Relaxed structures: InGa2As3

Biaxial strain was applied to InGa2As3 in the (001) plane. Positive strain is tensile. The atoms and the rest of the lattice relaxed, so that the only stress is the imposed one.

InGa2As3 (I-4m2), -1.6% biaxial strain in the (001) plane, relaxed in PBEsol (VASP):
{"group": "I-4m2", "cell": {"a": 4.033, "c": 17.742}, "sites": [["As", "2c", 0, 0.5, 0.25], ["As", "4f", 0, 0.5, 0.5921], ["Ga", "4e", 0, 0, 0.3294], ["In", "2a", 0, 0, 0]]}

InGa2As3 (I-4m2), -0.8% biaxial strain in the (001) plane, relaxed in PBEsol (VASP):
{"group": "I-4m2", "cell": {"a": 4.066, "c": 17.611}, "sites": [["As", "2c", 0, 0.5, 0.25], ["As", "4f", 0, 0.5, 0.5921], ["Ga", "4e", 0, 0, 0.3293], ["In", "2a", 0, 0, 0]]}

InGa2As3 (I-4m2), +0.8% biaxial strain in the (001) plane, relaxed in PBEsol (VASP):
{"group": "I-4m2", "cell": {"a": 4.131, "c": 17.345}, "sites": [["As", "2c", 0, 0.5, 0.25], ["As", "4f", 0, 0.5, 0.5921], ["Ga", "4e", 0, 0, 0.3293], ["In", "2a", 0, 0, 0]]}

InGa2As3 (I-4m2), +1.6% biaxial strain in the (001) plane, relaxed in PBEsol (VASP):
{"group": "I-4m2", "cell": {"a": 4.164, "c": 17.202}, "sites": [["As", "2c", 0, 0.5, 0.25], ["As", "4f", 0, 0.5, 0.5921], ["Ga", "4e", 0, 0, 0.3293], ["In", "2a", 0, 0, 0]]}

InGa2As3 (I-4m2), +1.6% biaxial strain in the (001) plane, other dimensions held, relaxed in PBEsol (VASP):
{"group": "I-4m2", "cell": {"a": 4.164, "c": 17.48}, "sites": [["As", "2c", 0, 0.5, 0.25], ["As", "4f", 0, 0.5, 0.592], ["Ga", "4e", 0, 0, 0.3294], ["In", "2a", 0, 0, 0]]}
